Crystal record: Zr2NTe (P4/mmm)

This crystal was modelled from Zr2NS (P4/mmm; itself made from ZrN by substitution) by replacing S by Te.

The geometry is from PBE (Quantum ESPRESSO, 40 Ry cutoff) under symmetry constraints. Values from the machine-learned potential SevenNet-0 follow a separate relaxation.

Computing times, on virtual CPUs of a shared server
Method | k-points | One run
PBE (Quantum ESPRESSO) | 11×11×8 | 5.5 min on 1 CPU
MS2 (VASP) | 11×11×8 | not given
SevenNet-0 | n/a | under 1 s on 1 CPU
One run is the wall time to compute the 4-atom cell from scratch, at fixed geometry with those k-points, plus any analysis of its bands, orbitals and charges, which differs between methods.

A machine-learned potential finds that this structure, once disturbed, distorts and gains at least 814 meV per atom. The density of states is a broadened average over interpolated bands, and can be 20% or more from the value at the Fermi level itself. The Fermi velocity is from interpolated bands, which at times puts it 10 to 20% too low.

Tetragonal, P4/mmm (No. 123), with a = 3.810 Å, c = 5.386 Å
N 1d (1/2, 1/2, 1/2)
Te 1a (0, 0, 0)
Zr 1b (0, 0, 1/2), 1c (1/2, 1/2, 0)

At 0 K, SevenNet-0 finds it unstable, with imaginary vibration at the zone centre (down to 295i cm⁻¹).

Formation energy (eV/atom): PBE gives −0.093, SevenNet-0 gives −0.335
Volume per atom (Å³): PBE gives 19.55, SevenNet-0 gives 19.21
Bulk modulus (GPa): SevenNet-0 gives 143
Density of states at E_F (states/eV per atom): PBE gives 0.76
Mean Fermi velocity (10⁵ m/s): PBE gives 5.8

It has no band gap in PBE, and the states at the Fermi level are mainly Zr d.